Relaxed structures: Sc2Co3Si

In Sc2Co3Si, one Si atom in 6 was replaced by Ge or In. All runs used one cell of 36 atoms, in which the atoms and the lattice relaxed.

Sc2Co3Si (P63/mmc), relaxed in r2SCAN+rVV10:
{"group": "P6_3/mmc", "cell": {"a": 4.968, "c": 7.402}, "sites": [["Co", "6h", 0.1705, 0.3409, 0.25], ["Sc", "4f", "1/3", "2/3", 0.5612], ["Si", "2a", 0, 0, 0]]}

Sc2Co3Si (P63/mmc), relaxed in HSEsol:
{"group": "P6_3/mmc", "cell": {"a": 5.011, "c": 7.094}, "sites": [["Co", "6h", 0.1685, 0.337, 0.75], ["Sc", "4f", "1/3", "2/3", 0.0559], ["Si", "2a", 0, 0, 0]]}

Ge substituting for Si in Sc2Co3Si (P63/mmc), 1 in 6, relaxed in r2SCAN:
{"group": "R-3", "cell": {"a": 8.635, "c": 22.344}, "sites": [["Co", "18f", 0, 0.828, 0.9147], ["Co", "18f", 0.0002, 0.8298, 0.2505], ["Co", "18f", 0.0003, 0.1703, 0.4167], ["Ge", "3a", 0, 0, 0], ["Sc", "18f", 0.0001, 0.3343, 0.9797], ["Sc", "18f", 0.0001, 0.6665, 0.8128], ["Si", "3b", 0, 0, 0.5], ["Si", "6c", 0, 0, 0.1674], ["Si", "6c", 0, 0, 0.3335]]}

Ge substituting for Si in Sc2Co3Si (P63/mmc), 1 in 6, relaxed in PBEsol:
{"group": "R-3", "cell": {"a": 8.58, "c": 22.269}, "sites": [["Co", "18f", 0, 0.8274, 0.9148], ["Co", "18f", 0.0003, 0.8291, 0.2505], ["Co", "18f", 0.0003, 0.1711, 0.4167], ["Ge", "3a", 0, 0, 0], ["Sc", "18f", 0.0001, 0.3343, 0.9794], ["Sc", "18f", 0.0001, 0.6665, 0.8126], ["Si", "3b", 0, 0, 0.5], ["Si", "6c", 0, 0, 0.1674], ["Si", "6c", 0, 0, 0.3335]]}

Ge substituting for Si in Sc2Co3Si (P63/mmc), 1 in 6, relaxed in r2SCAN+rVV10:
{"group": "R-3", "cell": {"a": 8.608, "c": 22.301}, "sites": [["Co", "18f", 0.0001, 0.8279, 0.9147], ["Co", "18f", 0.0002, 0.8297, 0.2505], ["Co", "18f", 0.0003, 0.1705, 0.4167], ["Ge", "3a", 0, 0, 0], ["Sc", "18f", 0.0001, 0.3343, 0.9796], ["Sc", "18f", 0.0001, 0.6665, 0.8127], ["Si", "3b", 0, 0, 0.5], ["Si", "6c", 0, 0, 0.1674], ["Si", "6c", 0, 0, 0.3335]]}

Ge substituting for Si in Sc2Co3Si (P63/mmc), 1 in 6, relaxed in HSEsol:
{"group": "R-3", "cell": {"a": 8.682, "c": 21.38}, "sites": [["Co", "18f", 0, 0.1702, 0.0858], ["Co", "18f", 0.0003, 0.1686, 0.4168], ["Co", "18f", 0.0003, 0.8314, 0.2506], ["Ge", "3a", 0, 0, 0], ["Sc", "18f", 0.0001, 0.334, 0.9817], ["Sc", "18f", 0.0003, 0.6663, 0.8142], ["Si", "3b", 0, 0, 0.5], ["Si", "6c", 0, 0, 0.1677], ["Si", "6c", 0, 0, 0.3336]]}

Ge substituting for Si in Sc2Co3Si (P63/mmc), 1 in 6, relaxed in HSE06:
{"group": "R-3", "cell": {"a": 8.77, "c": 21.549}, "sites": [["Co", "18f", 0, 0.1697, 0.9141], ["Co", "18f", 0.0003, 0.1682, 0.2506], ["Co", "18f", 0.0003, 0.8323, 0.4168], ["Ge", "3a", 0, 0, 0], ["Sc", "18f", 0.0001, 0.666, 0.9821], ["Sc", "18f", 0.0004, 0.3342, 0.8144], ["Si", "3b", 0, 0, 0.5], ["Si", "6c", 0, 0, 0.1677], ["Si", "6c", 0, 0, 0.3336]]}

In substituting for Si in Sc2Co3Si (P63/mmc), 1 in 6, relaxed in r2SCAN:
{"group": "R-3", "cell": {"a": 8.67, "c": 22.528}, "sites": [["Co", "18f", 0.0003, 0.1768, 0.9101], ["Co", "18f", 0.0006, 0.1707, 0.2512], ["Co", "18f", 0.0008, 0.8307, 0.4166], ["In", "3a", 0, 0, 0], ["Sc", "18f", 0.0002, 0.6657, 0.1877], ["Sc", "18f", 0.0004, 0.6614, 0.9796], ["Si", "3b", 0, 0, 0.5], ["Si", "6c", 0, 0, 0.169], ["Si", "6c", 0, 0, 0.3338]]}

In substituting for Si in Sc2Co3Si (P63/mmc), 1 in 6, relaxed in PBEsol:
{"group": "R-3", "cell": {"a": 8.613, "c": 22.458}, "sites": [["Co", "18f", 0.0002, 0.1771, 0.9101], ["Co", "18f", 0.0008, 0.1715, 0.2513], ["Co", "18f", 0.0009, 0.8301, 0.4166], ["In", "3a", 0, 0, 0], ["Sc", "18f", 0.0001, 0.6656, 0.1879], ["Sc", "18f", 0.0004, 0.6616, 0.9793], ["Si", "3b", 0, 0, 0.5], ["Si", "6c", 0, 0, 0.1692], ["Si", "6c", 0, 0, 0.3338]]}

In substituting for Si in Sc2Co3Si (P63/mmc), 1 in 6, relaxed in r2SCAN+rVV10:
{"group": "R-3", "cell": {"a": 8.643, "c": 22.485}, "sites": [["Co", "18f", 0.0003, 0.1767, 0.9102], ["Co", "18f", 0.0006, 0.1708, 0.2512], ["Co", "18f", 0.0008, 0.8306, 0.4166], ["In", "3a", 0, 0, 0], ["Sc", "18f", 0.0003, 0.6657, 0.1878], ["Sc", "18f", 0.0004, 0.6615, 0.9795], ["Si", "3b", 0, 0, 0.5], ["Si", "6c", 0, 0, 0.1691], ["Si", "6c", 0, 0, 0.3338]]}

In substituting for Si in Sc2Co3Si (P63/mmc), 1 in 6, relaxed in HSEsol:
{"group": "R-3", "cell": {"a": 8.73, "c": 21.493}, "sites": [["Co", "18f", 0.0001, 0.8258, 0.9086], ["Co", "18f", 0.001, 0.8318, 0.2514], ["Co", "18f", 0.0011, 0.1681, 0.4169], ["In", "3a", 0, 0, 0], ["Sc", "18f", 0.0002, 0.3349, 0.1864], ["Sc", "18f", 0.0007, 0.3383, 0.9823], ["Si", "3b", 0, 0, 0.5], ["Si", "6c", 0, 0, 0.1699], ["Si", "6c", 0, 0, 0.3338]]}

In substituting for Si in Sc2Co3Si (P63/mmc), 1 in 6, relaxed in HSE06:
{"group": "R-3", "cell": {"a": 8.823, "c": 21.661}, "sites": [["Co", "18f", 0.0001, 0.826, 0.9084], ["Co", "18f", 0.0012, 0.8325, 0.2513], ["Co", "18f", 0.0013, 0.1677, 0.4169], ["In", "3a", 0, 0, 0], ["Sc", "18f", 0, 0.3351, 0.1863], ["Sc", "18f", 0.0007, 0.3384, 0.9828], ["Si", "3b", 0, 0, 0.5], ["Si", "6c", 0, 0, 0.1698], ["Si", "6c", 0, 0, 0.3337]]}
